Crystal record: ZrRh6Ga (P4/mmm)

ZrRh6Ga was derived from HfRh6Ga (P4/mmm) by replacing Hf by Zr.

VASP relaxed the cell in r2SCAN, with PBE PAW potentials (Ga_d, Zr_sv, Rh_pv), a 450 eV cutoff, Gaussian smearing of 0.1 eV. That geometry also served for all-electron WC (FLEUR). A copy was also relaxed with PBEsol (Quantum ESPRESSO) and the machine-learned potential PET-OMat-S.

Computing times, on virtual CPUs of a shared Intel Xeon server
Method | k-points | One run
r2SCAN (VASP) | 7×7×10 | not given
r2SCAN (GPAW) | 7×7×10 | 2.6 min on 8 CPUs
PBEsol (Quantum ESPRESSO) | 7×7×10 | not given
WC (FLEUR) | 7×7×10 | not given
r2SCAN-L (VASP) | 7×7×10 | not given
PET-OMat-S | n/a | under 1 s on 1 CPU
One run is the wall time to compute the 8-atom cell from scratch, at fixed geometry with those k-points, plus any analysis of its bands, orbitals and charges, which differs between methods.

The density of states is a broadened average over interpolated bands, and can be 20% or more from the value at the Fermi level itself.

{"space_group": "P4/mmm (No. 123)", "abc_angstrom": [5.496, 5.496, 3.854], "angles": [90, 90, 90], "sites": [["Ga", "1c", 0.5, 0.5, 0], ["Rh", "2f", 0, 0.5, 0], ["Rh", "4k", 0.2582, 0.2582, 0.5], ["Zr", "1a", 0, 0, 0]]}

At 0 K, PET-OMat-S finds no imaginary vibration in a supercell of 64 atoms.

Formation energy (eV/atom): r2SCAN gives −0.529, PBEsol gives −0.497, PET-OMat-S gives −0.476
Volume per atom (Å³): r2SCAN gives 14.55, PBEsol gives 14.29, PET-OMat-S gives 14.87
Bulk modulus (GPa): PET-OMat-S gives 201
Density of states at E_F (states/eV per atom): r2SCAN gives 0.74, PBEsol gives 0.81, WC gives 0.83

It has no band gap in r2SCAN, and the states at the Fermi level are mainly Rh d.